Monoclinic ZrSe2S6 from first principles

This crystal was modelled from ZrTe2S6 (C2/m) by replacing Te by Se.

Method
Structure relaxed by r2SCAN+D3(BJ) in a DFT program. Relaxed separately: the hybrid HSE06+D3(BJ) and rVV10.

Computing times, on virtual CPUs of a shared AMD EPYC server
Method | k-points | One run
r2SCAN+D3(BJ) | 10×10×10 | 2.3 min on 2 CPUs
rVV10 | 10×10×10 | 96 s on 2 CPUs
r2SCAN+SOC | 10×10×10 | 92 s on 8 CPUs
PBE0+SOC | 6×6×6 | 3 min on 16 CPUs
HSE06+D3(BJ) | 10×10×10 | 63 s on 16 CPUs
One run is the wall time to compute the 9-atom cell from scratch, at fixed geometry with those k-points, plus any analysis of its bands, orbitals and charges, which differs between methods.

The formation energy's elemental references include the S8 molecule. HSE06+D3(BJ): In tests on layered crystals, this functional made a layer's own lattice about 1% too small, and put the layers about 3% too close.

Structure
{"space_group": "C2/m (No. 12)", "abc_angstrom": [11.937, 3.589, 10.28], "angles": [90, 115.27, 90], "sites": [["S", "4i", 0.0037, 0, 0.2559], ["S", "4i", 0.3315, 0, 0.4236], ["S", "4i", 0.667, 0, 0.0902], ["Zr", "2a", 0, 0, 0], ["Se", "4i", 0.3345, 0, 0.6597]]}

Stability
At 0 K, r2SCAN+D3(BJ) finds it unstable, with imaginary vibration at the zone centre (down to 109i cm⁻¹).

Properties
Property | r2SCAN+D3(BJ) | HSE06+D3(BJ) | rVV10
Band gap (eV) | 0.97 | 1.28 | 0.82
Formation energy (eV/atom) | −0.443 | −0.430 | −0.440
Volume per atom (Å³) | 22.13 | 20.93 | 22.78
Harmonic-mean electron mass (m_e) | 0.243 | 0.235 | n/a
Harmonic-mean hole mass (m_e) | 0.30 | 0.29 | 0.32
Highest TO phonon at Γ (cm⁻¹) | 348 | n/a | 321

In r2SCAN+D3(BJ) the gap is direct; the valence edge is mainly S p; the conduction edge is mainly Se p and S p. PBE0 typically makes a semiconductor's gap 0.5 eV too wide. The hybrid PBE0+SOC in a DFT program disagrees on the band gap, giving 1.85 eV.